Computed properties of Sc2Ir (I4/mcm)

Sc2Ir was built from Zr2Ir (I4/mcm) by replacing Zr by Sc.

We optimised the atoms and lattice with plane-wave r2SCAN in VASP, keeping the symmetry. We then ran all-electron LDA (VWN) (FLEUR) on the result. For comparison we relaxed it with PBEsol (VASP) and the machine-learned potential PET-OMAD-S.

Computing times, on virtual CPUs of a shared Intel Xeon server
Method | k-points | One run
r2SCAN (VASP) | 9×9×9 | not given
r2SCAN (GPAW) | 9×9×9 | 22 min on 8 CPUs
PBEsol (VASP) | 9×9×9 | not given
LDA (VWN) (FLEUR) | 9×9×9 | not given
r2SCAN+rVV10 (VASP) | 9×9×9 | not given
PET-OMAD-S | n/a | under 1 s on 1 CPU
One run is the wall time to compute the 6-atom cell from scratch, at fixed geometry with those k-points, plus any analysis of its bands, orbitals and charges, which differs between methods.

The density of states is a broadened average over interpolated bands, and can be 20% or more from the value at the Fermi level itself.

The crystal is tetragonal (I4/mcm). Its primitive cell in JSON:
{"lattice_angstrom": [[-3.2157, 3.2157, 2.9278], [3.2157, -3.2157, 2.9278], [3.2157, 3.2157, -2.9278]], "species": ["Sc", "Sc", "Sc", "Sc", "Ir", "Ir"], "fractional": [[0.6794, 0.1794, 0.8589], [0.3206, 0.8206, 0.1411], [0.8206, 0.6794, 0.5], [0.1794, 0.3206, 0.5], [0.75, 0.75, 0.0], [0.25, 0.25, 0.0]]}

Property | r2SCAN | PBEsol | PET-OMAD-S | LDA (VWN)
Formation energy (eV/atom) | −0.857 | −0.758 | −0.774 | n/a
Volume per atom (Å³) | 20.18 | 19.58 | 19.46 | n/a
Bulk modulus (GPa) | n/a | n/a | 104 | n/a
Density of states at E_F (states/eV per atom) | 1.08 | 1.17 | n/a | 1.23

It has no band gap in r2SCAN, and the states at the Fermi level are mainly Sc d.

At 0 K, PET-OMAD-S finds no imaginary vibration in a supercell of 48 atoms.